Mn2AgAl (P4/mmm)

The starting structure is that of MnZn (Pm-3m), with Zn replaced by equal parts of Ag and Al in one ordered arrangement.

Method
LDA: plane-wave DFT (VASP), gave the structure
revTPSS: meta-GGA DFT (VASP), at the LDA geometry
PBE: plane-wave DFT (GPAW), relaxed for itself
PBEsol: all-electron DFT (FLEUR), at the LDA geometry

Computing times, on virtual CPUs of a shared server
Method | k-points | One run
LDA (VASP) | 13×13×5 | not given
PBE (GPAW) | 13×13×5 | 43 s on 8 CPUs
PBEsol (FLEUR) | 13×13×5 | not given
revTPSS (VASP) | 13×13×5 | not given
One run is the wall time to compute the 4-atom cell from scratch, at fixed geometry with those k-points, plus any analysis of its bands, orbitals and charges, which differs between methods.

The density of states is a broadened average over interpolated bands, and can be 20% or more from the value at the Fermi level itself. The formation energy's elemental references include antiferromagnetic fcc Mn. Bulk Mn2AgAl was computed with parallel spins. At its relaxed geometry under LDA, the lower of two antiparallel starts ends about 30 meV per magnetic atom lower, so the moment, gap and stability given are not the ground state's.

Properties
Property | Method and value
Formation energy (eV/atom) | LDA gives 0.226, PBE gives 0.077
Bulk modulus (GPa) | LDA gives 134
Density of states within 0.4 eV of E_F (states/eV per atom) | LDA gives 0.91, revTPSS gives 0.73, PBE gives 0.79, PBEsol gives 0.80
Shear modulus (GPa) | LDA gives 72

The machine-learned potential SevenNet-l3i5 has no result, as it relaxes the crystal to another structure.

Stability
At 0 K, LDA finds no imaginary vibration at the zone centre. In LDA it is unstable against its elements.

Structure
The crystal is tetragonal (P4/mmm). Its primitive cell in POSCAR format:
Mn2AgAl
1.0
2.6907 0 0
0 2.6907 0
0 0 7.3002
Al Mn Ag
1 2 1
Direct
0.5 0.5 0.5
0 0 0.7321
0 0 0.2679
0.5 0.5 0